YRu3Sn2 (P6/mmm)

The starting structure is that of YRu3Si2 (P6/mmm), with Si replaced by Sn.

The geometry is from PBEsol (Quantum ESPRESSO, 60 Ry cutoff) under symmetry constraints. Single-point runs followed with r2SCAN (VASP). Values from the machine-learned potential PET-OMat-S follow a separate relaxation.

Computing times, on virtual CPUs of a shared server
Method | k-points | One run
PBEsol (Quantum ESPRESSO) | 8×8×9 | 2.9 min on 8 CPUs
r2SCAN (VASP) | 8×8×9 | not given
PET-OMat-S | n/a | under 1 s on 1 CPU
One run is the wall time to compute the 6-atom cell from scratch, at fixed geometry with those k-points, plus any analysis of its bands, orbitals and charges, which differs between methods.

A machine-learned potential finds that this structure, once disturbed, distorts and gains at least 56 meV per atom. The density of states is a broadened average over interpolated bands, and can be 20% or more from the value at the Fermi level itself. The spins were started parallel, and another order may lie lower.

Property | PBEsol | PET-OMat-S | r2SCAN
Formation energy (eV/atom) | −0.108 | −0.109 | n/a
Spin moment per atom (μB) | 0.10 | n/a | 0.25
Volume per atom (Å³) | 18.97 | 19.66 | n/a
Bulk modulus (GPa) | n/a | 138 | n/a
Density of states at E_F (states/eV per atom) | 1.04 | n/a | 0.82

It has no band gap in PBEsol, and the states at the Fermi level are mainly Ru d.

At 0 K, PET-OMat-S finds it unstable, with imaginary vibration at the zone centre (down to 90i cm⁻¹).

The crystal is hexagonal (P6/mmm). Its primitive cell in POSCAR format:
YRu3Sn2
1.0
5.6442 0 0
-2.8221 4.888 0
0 0 4.1254
Y Ru Sn
1 3 2
Direct
0 0 0
0.5 0.5 0.5
0.5 0 0.5
0 0.5 0.5
0.6667 0.3333 0
0.3333 0.6667 0